Relaxed structures: HfPtS2Te2

Biaxial strain was applied to HfPtS2Te2 in the (001) plane. Positive strain is tensile. Indices refer to the conventional cell of the ordered crystal (Pm). The atoms and the rest of the lattice relaxed, so that the only stress is the imposed one.

HfPtS2Te2 (Pm), -2% biaxial strain in the (001) plane, relaxed in rev-vdW-DF2 (VASP):
{"group": "Pm", "cell": {"a": 6.065, "b": 3.685, "c": 6.334, "beta": 90.86}, "sites": [["Hf", "1a", 0.0377, 0, 0.0514], ["Pt", "1b", 0.4759, 0.5, 0.0012], ["S", "1a", 0.6487, 0, 0.2013], ["S", "1b", 0.1649, 0.5, 0.2822], ["Te", "1a", 0.3413, 0, 0.7201], ["Te", "1b", 0.8314, 0.5, 0.7437]]}

HfPtS2Te2 (Pm), -1% biaxial strain in the (001) plane, relaxed in rev-vdW-DF2 (VASP):
{"group": "Pm", "cell": {"a": 6.127, "b": 3.723, "c": 6.261, "beta": 90.7}, "sites": [["Hf", "1a", 0.0345, 0, 0.052], ["Pt", "1b", 0.4779, 0.5, 0.001], ["S", "1a", 0.6482, 0, 0.2015], ["S", "1b", 0.1654, 0.5, 0.281], ["Te", "1a", 0.3426, 0, 0.7214], ["Te", "1b", 0.8313, 0.5, 0.7431]]}

HfPtS2Te2 (Pm), +1% biaxial strain in the (001) plane, relaxed in rev-vdW-DF2 (VASP):
{"group": "Pm", "cell": {"a": 6.126, "b": 3.798, "c": 6.251, "beta": 90.62}, "sites": [["Hf", "1a", 0.0547, 0, 0.0244], ["Pt", "1b", 0.9998, 0.5, 0.4847], ["S", "1a", 0.2037, 0, 0.6476], ["S", "1b", 0.2761, 0.5, 0.1677], ["Te", "1a", 0.7261, 0, 0.3443], ["Te", "1b", 0.7396, 0.5, 0.8313]]}

HfPtS2Te2 (Pm), +2% biaxial strain in the (001) plane, relaxed in rev-vdW-DF2 (VASP):
{"group": "Pm", "cell": {"a": 6.064, "b": 3.836, "c": 6.313, "beta": 90.7}, "sites": [["Hf", "1a", 0.0569, 0, 0.0167], ["Pt", "1b", 0.9988, 0.5, 0.4898], ["S", "1a", 0.2064, 0, 0.6472], ["S", "1b", 0.2713, 0.5, 0.1697], ["Te", "1a", 0.7299, 0, 0.3449], ["Te", "1b", 0.7366, 0.5, 0.8317]]}

HfPtS2Te2 (Pm), +2% biaxial strain in the (001) plane, other dimensions held, relaxed in rev-vdW-DF2 (VASP):
{"group": "Pm", "cell": {"a": 6.194, "b": 3.836, "c": 6.313, "beta": 90.64}, "sites": [["Hf", "1a", 0.0572, 0, 0.0167], ["Pt", "1b", 0.9978, 0.5, 0.49], ["S", "1a", 0.2023, 0, 0.6462], ["S", "1b", 0.266, 0.5, 0.1704], ["Te", "1a", 0.7346, 0, 0.3442], ["Te", "1b", 0.742, 0.5, 0.8326]]}
